HfCrCu6 (P4/mmm)

HfCrCu6 was built from CrIr3 (Pm-3m) by replacing Ir by Cu, then making a 1 + 1 superlattice of Cr and Hf (001) planes.

Method
The geometry is from PBEsol (Quantum ESPRESSO, 45 Ry cutoff) under symmetry constraints. Values from the machine-learned potential PET-OMat-S, r2SCAN (VASP) and rMS-RPBEl (VASP) follow a separate relaxation.

Computing times, on virtual CPUs of a shared AMD EPYC server
Method | k-points | One run
PBEsol (Quantum ESPRESSO) | 11×11×6 | 4.8 min on 16 CPUs
r2SCAN (VASP) | 11×11×6 | not given
rMS-RPBEl (VASP) | 11×11×6 | not given
PET-OMat-S | n/a | under 1 s on 1 CPU
PBEsol+DMFT (w2dynamics) | 12×12×6 | not given
One run is the wall time to compute the 8-atom cell from scratch, at fixed geometry with those k-points, plus any analysis of its bands, orbitals and charges, which differs between methods. DMFT's k-points and times are for primitive cells, which can have fewer atoms, and one run covers its bands and all the iterations of its loop.

rMS-RPBEl is a regularised meta-GGA “made simple”, meant for molecules on metals. The density of states is a broadened average over interpolated bands, and can be 20% or more from the value at the Fermi level itself. The spins were started parallel, and another order may lie lower.

Structure
The crystal is tetragonal (P4/mmm). Its primitive cell in POSCAR format:
HfCrCu6
1.0
3.7667 0 0
0 3.7667 0
0 0 7.4253
Hf Cr Cu
1 1 6
Direct
0 0 0
0 0 0.5
0 0.5 0.2595
0 0.5 0.7405
0.5 0 0.2595
0.5 0 0.7405
0.5 0.5 0
0.5 0.5 0.5

Properties
Formation energy (eV/atom): PET-OMat-S gives 0.157, r2SCAN gives 0.124, rMS-RPBEl gives 0.119
Spin moment per atom (μB): PBEsol gives 0.57, r2SCAN gives 0.59, rMS-RPBEl gives 0.60
Volume per atom (Å³): PBEsol gives 13.17, PET-OMat-S gives 13.73, r2SCAN gives 13.50, rMS-RPBEl gives 13.51
Bulk modulus (GPa): PET-OMat-S gives 118
Density of states within 0.4 eV of E_F (states/eV per atom): PBEsol gives 0.71, r2SCAN gives 0.59, rMS-RPBEl gives 0.63

It has no band gap in PBEsol. Dynamical mean-field theory (PBEsol+DMFT in w2dynamics; U = 4.5 eV and J = 0.7 eV on Cr d) describes the paramagnet at 600 K. Such results depend on U and J. The paramagnet is a metal whose carriers scatter off the localised d electrons of Cr, so no mass enhancement is given. It has unscreened d moments of up to 4.2 μB.

Stability
At 0 K, PET-OMat-S finds it unstable, with imaginary vibration in a supercell of 32 atoms (down to 32i cm⁻¹).